Relaxed structures: Ga2SeS

In Ga2SeS, one Se atom in 7 was replaced by Cl or I. All runs used one cell of 28 atoms, in which the atoms and the lattice relaxed.

Cl substituting for Se in Ga2SeS (R3m), 1 in 7, spin-polarized, relaxed in r2SCAN+D3(BJ) (VASP):
{"group": "R3", "cell": {"a": 9.671, "c": 23.574}, "sites": [["Cl", "3a", 0, 0, 0.7588], ["Ga", "3a", 0, 0, 0.0519], ["Ga", "3a", 0, 0, 0.9489], ["Ga", "9b", 0.049, 0.8087, 0.6118], ["Ga", "9b", 0.0519, 0.7942, 0.714], ["Ga", "9b", 0.1438, 0.4255, 0.0507], ["Ga", "9b", 0.1439, 0.426, 0.9476], ["S", "3a", 0, 0, 0.5696], ["S", "9b", 0.0499, 0.8118, 0.2369], ["S", "9b", 0.1434, 0.4308, 0.5696], ["Se", "9b", 0.0514, 0.8112, 0.4355], ["Se", "9b", 0.1415, 0.4255, 0.7701]]}

Cl substituting for Se in Ga2SeS (R3m), 1 in 7, spin-polarized, relaxed in rev-vdW-DF2 (VASP):
{"group": "R3", "cell": {"a": 9.787, "c": 23.618}, "sites": [["Cl", "3a", 0, 0, 0.7594], ["Ga", "3a", 0, 0, 0.0525], ["Ga", "3a", 0, 0, 0.9484], ["Ga", "9b", 0.0486, 0.8087, 0.611], ["Ga", "9b", 0.0514, 0.794, 0.7144], ["Ga", "9b", 0.1433, 0.4265, 0.0512], ["Ga", "9b", 0.1438, 0.4267, 0.9471], ["S", "3a", 0, 0, 0.5684], ["S", "9b", 0.0495, 0.8118, 0.2357], ["S", "9b", 0.1434, 0.431, 0.5687], ["Se", "9b", 0.0505, 0.811, 0.437], ["Se", "9b", 0.1415, 0.4256, 0.7713]]}

I substituting for Se in Ga2SeS (R3m), 1 in 7, relaxed in r2SCAN+D3(BJ) (VASP):
{"group": "R3", "cell": {"a": 9.754, "c": 23.731}, "sites": [["Ga", "3a", 0, 0, 0.0516], ["Ga", "3a", 0, 0, 0.9493], ["Ga", "9b", 0.0452, 0.2378, 0.6171], ["Ga", "9b", 0.0484, 0.2383, 0.7198], ["Ga", "9b", 0.12, 0.7205, 0.9532], ["Ga", "9b", 0.1405, 0.7156, 0.0549], ["I", "3a", 0, 0, 0.2284], ["S", "3a", 0, 0, 0.4282], ["S", "9b", 0.0455, 0.236, 0.0963], ["S", "9b", 0.1436, 0.7142, 0.4299], ["Se", "9b", 0.0447, 0.2368, 0.8981], ["Se", "9b", 0.1437, 0.711, 0.2322]]}

I substituting for Se in Ga2SeS (R3m), 1 in 7, relaxed in rev-vdW-DF2 (VASP):
{"group": "R3", "cell": {"a": 9.868, "c": 23.774}, "sites": [["Ga", "3a", 0, 0, 0.0513], ["Ga", "3a", 0, 0, 0.9477], ["Ga", "9b", 0.0482, 0.8074, 0.6106], ["Ga", "9b", 0.0527, 0.7882, 0.7139], ["Ga", "9b", 0.1407, 0.43, 0.0501], ["Ga", "9b", 0.1433, 0.4296, 0.9464], ["I", "3a", 0, 0, 0.7736], ["S", "3a", 0, 0, 0.57], ["S", "9b", 0.0467, 0.8106, 0.2355], ["S", "9b", 0.1425, 0.4312, 0.5695], ["Se", "9b", 0.0438, 0.8101, 0.4361], ["Se", "9b", 0.1414, 0.4301, 0.7696]]}
